Monoclinic ScZrFeSiGe from first principles

This crystal was derived from ScZrFeGe2 (C2/m) by replacing 50% of the Ge by Si in an ordered pattern.

The geometry is from r2SCAN (our DFT code, 500 eV cutoff) under symmetry constraints. Values from the hybrid HSE06 (our DFT code) and PBEsol (our DFT code) follow a separate relaxation.

Computing times, on virtual CPUs of a shared AMD EPYC server
Method | k-points | One run
r2SCAN (our DFT code) | 10×10×4 | 3.2 min on 1 CPU
r2SCAN (VASP) | 10×10×4 | not given
PBEsol (our DFT code) | 10×10×4 | 1.9 min on 1 CPU
MS0 (VASP) | 10×10×4 | not given
r2SCAN+rVV10 (our DFT code) | 10×10×4 | 81 s on 2 CPUs
HSE06 (our DFT code) | 10×10×4 | 1.9 min on 12 CPUs
HSE12s (our DFT code) | 10×10×4 | 2.4 min on 12 CPUs
One run is the wall time to compute the 10-atom cell from scratch, at fixed geometry with those k-points, plus any analysis of its bands, orbitals and charges, which differs between methods.

The properties listed below are for a state with no moment on Fe. HSE06 tends to make a metal's bands too wide and its moments too large, so a GGA is often nearer to measurement. The density of states is a broadened average over interpolated bands, and can be 20% or more from the value at the Fermi level itself.

Property | Method and value
Formation energy (eV/atom) | r2SCAN gives −0.688, HSE06 gives −0.556, PBEsol gives −0.826
Volume per atom (Å³) | r2SCAN gives 16.36, HSE06 gives 16.24, PBEsol gives 16.03
Density of states within 0.4 eV of E_F (states/eV per atom) | r2SCAN gives 0.63, HSE06 gives 0.44, PBEsol gives 0.70

It has no band gap in r2SCAN, and the states at the Fermi level are mainly Fe d and Zr d. It has none in HSE06 or HSE12s either.

At 0 K, the machine-learned potential MACE-MPA-0 finds no imaginary vibration in a supercell of 40 atoms.

The crystal is monoclinic (Cm). Its primitive cell in JSON:
{"lattice_angstrom": [[4.9642, -1.97, -0.0167], [4.9642, 1.97, -0.0167], [-4.5873, 0.0, 8.3813]], "species": ["Sc", "Sc", "Fe", "Fe", "Ge", "Ge", "Si", "Si", "Zr", "Zr"], "fractional": [[0.0015, 0.0015, 0.1704], [0.0004, 0.0004, 0.8273], [0.2697, 0.2697, 0.1241], [0.7185, 0.7185, 0.8731], [0.354, 0.354, 0.9311], [0.513, 0.513, 0.3729], [0.6527, 0.6527, 0.0711], [0.4893, 0.4893, 0.6279], [0.1864, 0.1864, 0.6033], [0.8144, 0.8144, 0.3987]]}